Relaxed structures: Ga6AlSb7

One point defect at a time was put into Ga6AlSb7: Sb-on-Ga antisite (site 4 of 6); Ga vacancy (site 6 of 6); Sb vacancy (site 2 of 7). The perfect cell has 42 atoms. Its lattice was held, and the atoms relaxed.

Ga6AlSb7 (Cm), relaxed in PBEsol (our DFT code):
{"group": "Cm", "cell": {"a": 7.5, "b": 4.33, "c": 24.807, "beta": 95.78}, "sites": [["Al", "2a", 0.4286, 0, 0.2858], ["Ga", "2a", 0.0714, 0.5, 0.7145], ["Ga", "2a", 0.1431, 0, 0.4293], ["Ga", "2a", 0.214, 0.5, 0.1421], ["Ga", "2a", 0.2857, 0, 0.8571], ["Ga", "2a", 0.3573, 0.5, 0.5718], ["Ga", "2a", 0.4998, 0.5, 0.9997], ["Sb", "2a", 0.0358, 0.5, 0.6074], ["Sb", "2a", 0.1073, 0, 0.322], ["Sb", "2a", 0.1784, 0.5, 0.0351], ["Sb", "2a", 0.25, 0, 0.75], ["Sb", "2a", 0.3217, 0.5, 0.4648], ["Sb", "2a", 0.3927, 0, 0.1779], ["Sb", "2a", 0.4642, 0.5, 0.8926]]}

Ga6AlSb7 (Cm), relaxed in SG4 (VASP):
{"group": "Cm", "cell": {"a": 7.489, "b": 4.324, "c": 24.768, "beta": 95.78}, "sites": [["Al", "2a", 0.0715, 0.5, 0.7142], ["Ga", "2a", 0.0002, 0, 0.0004], ["Ga", "2a", 0.1427, 0, 0.4281], ["Ga", "2a", 0.2143, 0.5, 0.143], ["Ga", "2a", 0.286, 0, 0.8579], ["Ga", "2a", 0.3569, 0.5, 0.5706], ["Ga", "2a", 0.4286, 0, 0.2855], ["Sb", "2a", 0.0357, 0, 0.1075], ["Sb", "2a", 0.1074, 0.5, 0.8222], ["Sb", "2a", 0.1783, 0, 0.5352], ["Sb", "2a", 0.25, 0.5, 0.25], ["Sb", "2a", 0.3216, 0, 0.9649], ["Sb", "2a", 0.3927, 0.5, 0.6779], ["Sb", "2a", 0.4642, 0, 0.3926]]}

A neutral Sb-on-Ga antisite (site 4 of 6) in Ga6AlSb7 (Cm), 42-atom cell, spin-polarized, relaxed in PBEsol (our DFT code):
42
Lattice="0 7.5002 0 6.4953 3.7501 0 -2.1651 -1.25 -24.6805" pbc="T T T"
Sb 2.164 6.25 -22.079
Sb -0.001 2.5 -22.049
Sb 4.33 2.499 -22.049
Ga 2.165 3.76 -21.219
Ga 0.008 7.495 -21.219
Ga 4.319 7.493 -21.22
Sb 2.167 3.759 -18.573
Sb 0.009 7.497 -18.573
Sb 4.318 7.493 -18.576
Ga -0.014 4.992 -17.758
Ga 2.165 1.265 -17.741
Ga 4.343 4.993 -17.741
Sb 2.159 1.478 -15.103
Sb -0.207 4.881 -15.124
Sb 4.524 4.881 -15.103
Ga -0.005 2.505 -14.058
Sb 2.154 6.244 -14.126
Ga 4.332 9.994 -14.058
Sb 0.007 2.505 -11.424
Sb 4.338 10.003 -11.424
Sb 2.174 6.255 -11.211
Ga -0.027 0.024 -10.516
Ga 2.172 3.715 -10.516
Ga 4.37 7.523 -10.514
Sb -0.014 0.005 -7.883
Sb 2.163 3.735 -7.883
Sb 4.341 7.506 -7.881
Al 0.007 5.004 -7.001
Al 4.32 5.004 -7.001
Al 2.163 8.74 -7.001
Sb 0.006 5.003 -4.352
Sb 4.329 5.006 -4.351
Sb 2.17 8.746 -4.351
Ga 0.005 2.5 -3.493
Ga 4.333 2.504 -3.493
Ga 2.165 6.25 -3.479
Sb 0.002 2.498 -0.862
Sb 4.329 2.503 -0.862
Sb 2.16 6.247 -0.853
Ga 2.164 3.748 -0.004
Ga 6.493 3.75 -0.004
Ga 4.33 7.5 -0.028

A neutral Sb-on-Ga antisite (site 4 of 6) in Ga6AlSb7 (Cm), 42-atom cell, spin-polarized, relaxed in r2SCAN (our DFT code):
42
Lattice="0 7.524 0 6.516 3.762 0 -2.172 -1.254 -24.7834" pbc="T T T"
Sb 2.169 6.268 -22.171
Sb -0.002 2.507 -22.143
Sb 4.342 2.507 -22.143
Ga 2.17 3.77 -21.304
Ga 0.006 7.518 -21.304
Ga 4.33 7.516 -21.307
Sb 2.171 3.773 -18.65
Sb 0.009 7.518 -18.65
Sb 4.326 7.514 -18.654
Ga 2.169 1.271 -17.812
Ga -0.021 5.004 -17.83
Ga 4.358 5.005 -17.812
Sb 2.164 1.481 -15.164
Sb -0.21 4.895 -15.187
Sb 4.537 4.896 -15.164
Sb 2.16 6.263 -14.174
Ga -0.007 2.512 -14.125
Ga 4.344 10.024 -14.125
Sb 0.009 2.515 -11.478
Sb 4.354 10.036 -11.478
Sb 2.185 6.278 -11.24
Ga -0.025 0.025 -10.558
Ga 2.181 3.727 -10.558
Ga 4.39 7.55 -10.553
Sb -0.013 0.008 -7.914
Sb 2.173 3.746 -7.914
Sb 4.36 7.533 -7.91
Al 0.011 5.023 -7.031
Al 4.336 5.022 -7.032
Al 2.173 8.768 -7.032
Sb 0.007 5.02 -4.374
Sb 4.342 5.022 -4.375
Sb 2.176 8.774 -4.375
Ga 0.005 2.508 -3.51
Ga 4.347 2.512 -3.51
Ga 2.172 6.27 -3.495
Sb 0.002 2.506 -0.87
Sb 4.343 2.511 -0.87
Sb 2.168 6.267 -0.86
Ga 2.171 3.76 -0.004
Ga 6.514 3.762 -0.004
Ga 4.344 7.524 -0.026

A neutral Ga vacancy (site 6 of 6) in Ga6AlSb7 (Cm), 42-atom cell, spin-polarized, relaxed in PBEsol (our DFT code):
41
Lattice="0 7.5002 0 6.4953 3.7501 0 -2.1651 -1.25 -24.6805" pbc="T T T"
Ga -0.001 2.485 -24.513
Ga 4.341 2.506 -24.511
Ga 2.152 6.257 -24.513
Sb -1.897 -1.095 -21.853
Sb 0.001 2.2 -21.857
Sb 1.906 6.401 -21.857
Ga 2.168 3.749 -21.275
Ga 4.331 7.503 -21.275
Sb -0.002 -0.001 -18.909
Sb 2.165 3.75 -18.579
Sb 4.331 7.5 -18.579
Ga 2.099 1.212 -17.777
Ga 4.394 4.963 -17.775
Ga 0 5.074 -17.775
Sb 2.149 1.241 -15.094
Sb 0.001 5.018 -15.094
Sb 4.346 4.992 -15.094
Ga -0.001 2.507 -14.188
Ga 4.323 2.496 -14.189
Ga 2.171 6.246 -14.188
Sb 0 2.506 -11.517
Sb 4.326 2.498 -11.517
Sb 2.17 6.247 -11.517
Ga 0 0 -10.62
Ga 2.165 3.748 -10.607
Ga 4.329 7.501 -10.607
Sb 0.003 0.001 -7.944
Sb 2.165 3.747 -7.935
Sb 4.328 7.502 -7.935
Al 2.163 1.249 -7.004
Al 0 5.002 -7.023
Al 4.331 4.999 -7.023
Sb 2.165 1.25 -4.309
Sb 0 5 -4.336
Sb 4.33 5 -4.336
Ga -0.01 2.505 -3.417
Ga 4.339 2.505 -3.418
Ga 2.164 6.239 -3.417
Sb -0.004 2.502 -0.756
Sb 4.334 2.502 -0.757
Sb 2.164 6.246 -0.756

A neutral Ga vacancy (site 6 of 6) in Ga6AlSb7 (Cm), 42-atom cell, spin-polarized, relaxed in r2SCAN (our DFT code):
41
Lattice="0 7.524 0 6.516 3.762 0 -2.172 -1.254 -24.7834" pbc="T T T"
Ga -0.01 2.492 -24.652
Ga 4.34 2.505 -24.657
Ga 2.153 6.27 -24.652
Sb -0.007 2.306 -21.992
Sb 4.522 2.611 -22.003
Sb 1.994 6.364 -21.992
Ga 2.174 3.755 -21.298
Ga 4.339 7.529 -21.298
Sb 0.015 0.009 -18.882
Sb 2.183 3.766 -18.618
Sb 4.353 7.531 -18.618
Ga 2.128 1.228 -17.807
Ga 4.41 4.991 -17.815
Ga 0.011 5.085 -17.815
Sb 2.165 1.25 -15.118
Sb 0.006 5.035 -15.124
Sb 4.363 5.012 -15.124
Ga 0.004 2.517 -14.233
Ga 4.346 2.509 -14.233
Ga 2.181 6.269 -14.233
Sb 0.001 2.514 -11.553
Sb 4.342 2.507 -11.553
Sb 2.178 6.268 -11.553
Ga 0.002 0.001 -10.664
Ga 2.173 3.762 -10.654
Ga 4.344 7.525 -10.654
Sb 0 0 -7.981
Sb 2.171 3.76 -7.974
Sb 4.341 7.524 -7.974
Al 2.169 1.252 -7.057
Al -0.001 5.016 -7.068
Al 4.344 5.015 -7.068
Sb 2.167 1.251 -4.359
Sb -0.004 5.014 -4.376
Sb 4.34 5.013 -4.376
Ga -0.012 2.509 -3.46
Ga 4.345 2.509 -3.462
Ga 2.167 6.259 -3.46
Sb -0.009 2.502 -0.794
Sb 4.333 2.501 -0.796
Sb 2.162 6.265 -0.794

A neutral Sb vacancy (site 2 of 7) in Ga6AlSb7 (Cm), 42-atom cell, relaxed in PBEsol (our DFT code):
41
Lattice="0 7.5002 0 6.4953 3.7501 0 -2.1651 -1.25 -24.6805" pbc="T T T"
Sb 0.022 2.491 -22.16
Sb 4.333 2.524 -22.16
Sb 2.159 6.246 -22.153
Ga 4.34 7.506 -21.267
Ga 2.167 3.755 -21.222
Ga 0.005 7.5 -21.222
Sb 4.336 7.504 -18.571
Sb 2.162 3.754 -18.541
Sb 0.002 7.496 -18.541
Ga -0.003 4.998 -17.604
Ga 4.331 5.006 -17.635
Ga 2.171 8.748 -17.635
Sb 4.327 5.002 -14.958
Sb 2.165 8.746 -14.958
Sb -0.004 4.998 -14.916
Ga -0.002 2.482 -14.012
Ga 4.314 2.508 -14.012
Ga 2.173 6.255 -14.012
Sb -0.007 2.451 -11.338
Sb 4.284 2.519 -11.338
Sb 2.192 6.266 -11.338
Ga 2.095 3.781 -10.399
Ga -0.008 7.424 -10.399
Ga 4.382 7.53 -10.406
Sb 2.022 3.815 -7.721
Sb -0.016 7.344 -7.721
Sb 4.435 7.561 -7.731
Al 2.149 1.242 -7.029
Al 4.315 4.991 -7.029
Al -0.026 4.985 -6.237
Sb 2.163 1.266 -4.392
Sb 4.343 4.991 -4.392
Ga -0.005 2.883 -3.842
Ga 1.901 6.098 -3.8
Ga 4.659 9.804 -3.842
Sb 0.008 2.551 -1.12
Sb 2.144 6.238 -1.089
Sb 4.378 9.982 -1.12
Ga 0.005 0.011 -0.173
Ga 2.177 3.749 -0.173
Ga 4.347 7.51 -0.163

A neutral Sb vacancy (site 2 of 7) in Ga6AlSb7 (Cm), 42-atom cell, relaxed in SG4 (VASP):
41
Lattice="0 7.4889 0 6.4856 3.7445 0 -2.1619 -1.2482 -24.6415" pbc="T T T"
Sb 0.023 2.485 -22.14
Sb 4.326 2.522 -22.14
Sb 2.152 6.235 -22.136
Ga 4.332 7.494 -21.251
Ga 2.163 3.749 -21.197
Ga 0.004 7.487 -21.197
Sb 4.331 7.493 -18.553
Sb 2.159 3.749 -18.516
Sb 0.002 7.484 -18.516
Ga -0.004 4.99 -17.575
Ga 4.325 5 -17.61
Ga 2.169 8.735 -17.61
Sb -0.003 4.991 -14.886
Sb 4.321 4.995 -14.934
Sb 2.163 8.734 -14.934
Ga 0 2.477 -13.982
Ga 4.307 2.506 -13.982
Ga 2.173 6.247 -13.981
Sb -0.004 2.443 -11.306
Sb 4.275 2.52 -11.306
Sb 2.198 6.262 -11.306
Ga 2.088 3.781 -10.362
Ga -0.005 7.407 -10.362
Ga 4.386 7.525 -10.367
Sb 2.002 3.825 -7.684
Sb -0.01 7.31 -7.684
Sb 4.458 7.567 -7.69
Al 2.151 1.243 -7.02
Al 4.314 4.986 -7.02
Al -0.014 4.984 -6.118
Sb 2.159 1.256 -4.384
Sb 4.329 4.986 -4.384
Ga -0.005 2.893 -3.856
Ga 4.665 9.782 -3.856
Ga 1.854 6.063 -3.833
Sb 0.005 2.547 -1.141
Sb 2.133 6.224 -1.124
Sb 4.37 9.964 -1.141
Ga 0.004 0.01 -0.191
Ga 2.172 3.743 -0.191
Ga 4.331 7.493 -0.184
